Relaxed structures: Ca2PF

In Ca2PF, every P atom was replaced by N, As or Sb. Each began in the structure of Ca2PF, and the atoms and the lattice relaxed within its symmetry.

Ca2PF (R-3m), unstable to distortion according to a learned potential, relaxed in PBE (Quantum ESPRESSO):
{"group": "R-3m", "cell": {"a": 4.077, "c": 17.918}, "sites": [["Ca", "6c", 0, 0, 0.249], ["F", "3a", 0, 0, 0], ["P", "3b", 0, 0, 0.5]]}

Ca2NF (R-3m), relaxed in PBE (Quantum ESPRESSO):
{"group": "R-3m", "cell": {"a": 3.54, "c": 17.434}, "sites": [["Ca", "6c", 0, 0, 0.2387], ["F", "3a", 0, 0, 0], ["N", "3b", 0, 0, 0.5]]}

Ca2AsF (R-3m), unstable to distortion according to a learned potential, relaxed in PBE (Quantum ESPRESSO):
{"group": "R-3m", "cell": {"a": 4.184, "c": 17.91}, "sites": [["As", "3b", 0, 0, 0.5], ["Ca", "6c", 0, 0, 0.2512], ["F", "3a", 0, 0, 0]]}

Ca2AsF (R-3m), held on the lattice of Ca2PF, relaxed in PBE (Quantum ESPRESSO):
{"group": "R-3m", "cell": {"a": 4.077, "c": 17.916}, "sites": [["As", "3b", 0, 0, 0.5], ["Ca", "6c", 0, 0, 0.2525], ["F", "3a", 0, 0, 0]]}
